Relaxed structures: ZnSiN2

One point defect at a time was put into ZnSiN2: Si-on-Zn antisite; Si interstitial; Zn interstitial. The perfect cell has 28 atoms. Its lattice was held, and the atoms relaxed.

ZnSiN2 (R3m), relaxed in r2SCAN+D3(BJ):
{"group": "R3m", "cell": {"a": 3.041, "c": 15.485}, "sites": [["N", "3a", 0, 0, 0.449], ["N", "3a", 0, 0, 0.9291], ["Si", "3a", 0, 0, 0.555], ["Zn", "3a", 0, 0, 0.0642]]}

ZnSiN2 (R3m), relaxed in rVV10:
{"group": "R3m", "cell": {"a": 3.098, "c": 15.729}, "sites": [["N", "3a", 0, 0, 0.2844], ["N", "3a", 0, 0, 0.7639], ["Si", "3a", 0, 0, 0.3898], ["Zn", "3a", 0, 0, 0.8998]]}

ZnSiN2 (R3m), relaxed in r2SCAN+rVV10:
{"group": "R3m", "cell": {"a": 3.047, "c": 15.506}, "sites": [["N", "3a", 0, 0, 0.0709], ["N", "3a", 0, 0, 0.551], ["Si", "3a", 0, 0, 0.4451], ["Zn", "3a", 0, 0, 0.9357]]}

A neutral Si-on-Zn antisite in ZnSiN2 (R3m), 28-atom cell, relaxed in r2SCAN+D3(BJ):
{"group": "R3", "cell": {"a": 8.047, "c": 15.485}, "sites": [["N", "3a", 0, 0, 0.2934], ["N", "3a", 0, 0, 0.7908], ["N", "9b", 0.049, 0.8153, 0.4513], ["N", "9b", 0.0495, 0.7909, 0.972], ["N", "9b", 0.1329, 0.4327, 0.3113], ["N", "9b", 0.1578, 0.449, 0.7965], ["Si", "3a", 0, 0, 0.1677], ["Si", "3a", 0, 0, 0.6831], ["Si", "9b", 0.0634, 0.8183, 0.3448], ["Si", "9b", 0.1759, 0.4698, 0.6836], ["Zn", "9b", 0.043, 0.8044, 0.8389], ["Zn", "9b", 0.1452, 0.4323, 0.1756]]}

A neutral Si-on-Zn antisite in ZnSiN2 (R3m), 28-atom cell, relaxed in rVV10:
{"group": "R3", "cell": {"a": 8.197, "c": 15.729}, "sites": [["N", "3a", 0, 0, 0.2095], ["N", "3a", 0, 0, 0.7066], ["N", "9b", 0.0349, 0.2339, 0.3554], ["N", "9b", 0.0422, 0.2159, 0.8703], ["N", "9b", 0.1241, 0.7159, 0.6941], ["N", "9b", 0.1489, 0.7165, 0.2155], ["Si", "3a", 0, 0, 0.3168], ["Si", "3a", 0, 0, 0.8315], ["Si", "9b", 0.0394, 0.1963, 0.9828], ["Si", "9b", 0.1509, 0.7303, 0.3216], ["Zn", "9b", 0.0467, 0.2349, 0.4918], ["Zn", "9b", 0.1382, 0.7101, 0.8281]]}

A neutral Si-on-Zn antisite in ZnSiN2 (R3m), 28-atom cell, relaxed in r2SCAN+rVV10:
{"group": "R3", "cell": {"a": 8.061, "c": 15.506}, "sites": [["N", "3a", 0, 0, 0.2091], ["N", "3a", 0, 0, 0.7066], ["N", "9b", 0.0335, 0.234, 0.3554], ["N", "9b", 0.0422, 0.2177, 0.8702], ["N", "9b", 0.1241, 0.7162, 0.6946], ["N", "9b", 0.1487, 0.7157, 0.2153], ["Si", "3a", 0, 0, 0.3168], ["Si", "3a", 0, 0, 0.8323], ["Si", "9b", 0.0395, 0.197, 0.9831], ["Si", "9b", 0.1516, 0.7301, 0.3219], ["Zn", "9b", 0.0462, 0.2344, 0.4911], ["Zn", "9b", 0.1377, 0.7097, 0.8278]]}

A neutral Zn interstitial in ZnSiN2 (R3m), 28-atom cell, relaxed in r2SCAN+D3(BJ) (doubtful: the result may have an error that comes from the set-up or the analysis):
{"group": "R3", "cell": {"a": 8.047, "c": 15.485}, "sites": [["N", "3a", 0, 0, 0.0564], ["N", "3a", 0, 0, 0.594], ["N", "9b", 0.0393, 0.805, 0.2569], ["N", "9b", 0.0415, 0.8116, 0.7419], ["N", "9b", 0.1094, 0.3843, 0.5946], ["N", "9b", 0.1681, 0.4298, 0.069], ["Si", "3a", 0, 0, 0.9481], ["Si", "9b", 0.0449, 0.8135, 0.6343], ["Si", "9b", 0.141, 0.4351, 0.964], ["Zn", "3a", 0, 0, 0.4611], ["Zn", "3a", 0, 0, 0.8027], ["Zn", "9b", 0.0335, 0.8113, 0.1208], ["Zn", "9b", 0.1029, 0.3696, 0.4645]]}

A neutral Zn interstitial in ZnSiN2 (R3m), 28-atom cell, relaxed in rVV10 (doubtful: the result may have an error that comes from the set-up or the analysis):
{"group": "R3", "cell": {"a": 8.197, "c": 15.729}, "sites": [["N", "3a", 0, 0, 0.0575], ["N", "3a", 0, 0, 0.5942], ["N", "9b", 0.0384, 0.8047, 0.2572], ["N", "9b", 0.0415, 0.8122, 0.7416], ["N", "9b", 0.1067, 0.3811, 0.5945], ["N", "9b", 0.1673, 0.4295, 0.0684], ["Si", "3a", 0, 0, 0.9502], ["Si", "9b", 0.0461, 0.8153, 0.6345], ["Si", "9b", 0.1406, 0.4355, 0.9638], ["Zn", "3a", 0, 0, 0.46], ["Zn", "3a", 0, 0, 0.8048], ["Zn", "9b", 0.0334, 0.8095, 0.1206], ["Zn", "9b", 0.1026, 0.3684, 0.4641]]}

A neutral Zn interstitial in ZnSiN2 (R3m), 28-atom cell, relaxed in r2SCAN+rVV10 (doubtful: the result may have an error that comes from the set-up or the analysis):
{"group": "R3", "cell": {"a": 8.061, "c": 15.506}, "sites": [["N", "3a", 0, 0, 0.406], ["N", "3a", 0, 0, 0.9435], ["N", "9b", 0.0508, 0.4425, 0.7388], ["N", "9b", 0.0716, 0.2369, 0.5976], ["N", "9b", 0.1383, 0.7059, 0.4097], ["N", "9b", 0.145, 0.7082, 0.9247], ["Si", "3a", 0, 0, 0.0519], ["Si", "9b", 0.0392, 0.2316, 0.7026], ["Si", "9b", 0.1469, 0.7117, 0.0323], ["Zn", "3a", 0, 0, 0.1973], ["Zn", "3a", 0, 0, 0.539], ["Zn", "9b", 0.0363, 0.4364, 0.8689], ["Zn", "9b", 0.1445, 0.7002, 0.5459]]}
